Relaxed structures: BiSbTe4

Films of BiSbTe4 with (010) faces were cut to different thicknesses. Each has the bulk's composition, and bare surfaces. Indices refer to the conventional cell of the ordered crystal (C2/m). The in-plane lattice was held at the bulk's, and all atoms relaxed.

BiSbTe4 (C2/m), relaxed in PBEsol (VASP):
{"group": "C2/m", "cell": {"a": 6.951, "b": 4.578, "c": 11.849, "beta": 90.56}, "sites": [["Bi", "2b", 0, 0.5, 0], ["Sb", "2c", 0, 0, 0.5], ["Te", "4i", 0.1358, 0.5, 0.3514], ["Te", "4i", 0.1432, 0, 0.1582]]}

The (010) surface of BiSbTe4 (C2/m), 4.6 Å film, relaxed in PBEsol (VASP):
12
Lattice="11.8556 -0.0073 0 -0.0687 6.9522 0 0 0 15.3014" pbc="T T F"
Sb 5.911 1.734 6.435
Te 7.32 4.579 6.597
Te 4.433 5.842 6.597
Te 9.927 0.705 6.682
Te 1.894 2.764 6.682
Bi -0.052 5.214 6.758
Bi -0.017 1.738 8.543
Te 9.893 4.181 8.619
Te 1.86 6.24 8.619
Te 7.354 1.103 8.704
Te 4.467 2.366 8.704
Sb 5.876 5.211 8.867

The (010) surface of BiSbTe4 (C2/m), 6.9 Å film, relaxed in PBEsol (VASP):
18
Lattice="11.8556 -0.0073 0 -0.0687 6.9522 0 0 0 17.6029" pbc="T T F"
Te 10.612 1.092 6.049
Te 1.21 2.377 6.049
Bi -0.052 5.214 6.529
Te 7.672 4.226 6.659
Te 4.081 6.195 6.659
Sb 5.911 1.734 6.765
Te 7.669 0.721 8.801
Bi -0.017 1.738 8.801
Te 4.152 2.748 8.801
Te 9.982 4.371 8.801
Sb 5.876 5.211 8.801
Te 1.771 6.05 8.801
Sb 5.911 1.734 10.838
Te 7.672 4.226 10.944
Te 4.081 6.195 10.944
Bi -0.052 5.214 11.073
Te 10.612 1.092 11.554
Te 1.21 2.377 11.554

The (010) surface of BiSbTe4 (C2/m), 9.2 Å film, relaxed in PBEsol (VASP):
24
Lattice="11.8556 -0.0073 0 -0.0687 6.9522 0 0 0 19.9043" pbc="T T F"
Te 10.565 1.131 6.225
Te 1.256 2.338 6.225
Te 7.153 4.607 6.399
Te 4.599 5.814 6.399
Bi -0.052 5.214 6.593
Sb 5.911 1.734 6.677
Te 7.75 0.762 8.579
Te 4.071 2.707 8.579
Te 9.94 4.231 8.587
Te 1.812 6.19 8.587
Bi -0.017 1.738 8.933
Sb 5.876 5.211 8.988
Sb 5.911 1.734 10.917
Bi -0.052 5.214 10.972
Te 9.975 0.755 11.318
Te 1.847 2.714 11.318
Te 7.716 4.238 11.325
Te 4.037 6.183 11.325
Sb 5.876 5.211 13.228
Bi -0.017 1.738 13.311
Te 7.187 1.131 13.505
Te 4.634 2.338 13.505
Te 10.531 4.607 13.68
Te 1.222 5.814 13.68
